Relaxed structures: CrMn2Ni

In CrMn2Ni, one Cr atom in 8 was replaced by V or W. All runs used one cell of 32 atoms, in which the atoms and the lattice relaxed.

V substituting for Cr in CrMn2Ni (P4/mmm), 1 in 8, spin-polarized, relaxed in PBEsol (doubtful):
{"group": "I4/mmm", "cell": {"a": 8.182, "c": 10.903}, "sites": [["Cr", "2b", 0, 0, 0.5], ["Cr", "4c", 0, 0.5, 0], ["Cr", "8h", 0.2496, 0.2496, 0.5], ["Mn", "16n", 0, 0.2502, 0.3766], ["Mn", "16n", 0, 0.2506, 0.1236], ["Ni", "4d", 0, 0.5, 0.25], ["Ni", "4e", 0, 0, 0.2517], ["Ni", "8f", 0.25, 0.25, 0.25], ["V", "2a", 0, 0, 0]]}

W substituting for Cr in CrMn2Ni (P4/mmm), 1 in 8, spin-polarized, relaxed in PBEsol (doubtful):
{"group": "I4/mmm", "cell": {"a": 8.226, "c": 10.862}, "sites": [["Cr", "2b", 0, 0, 0.5], ["Cr", "4c", 0, 0.5, 0], ["Cr", "8h", 0.2482, 0.2482, 0.5], ["Mn", "16n", 0, 0.2492, 0.3763], ["Mn", "16n", 0, 0.2548, 0.1248], ["Ni", "4d", 0, 0.5, 0.25], ["Ni", "4e", 0, 0, 0.2513], ["Ni", "8f", 0.25, 0.25, 0.25], ["W", "2a", 0, 0, 0]]}
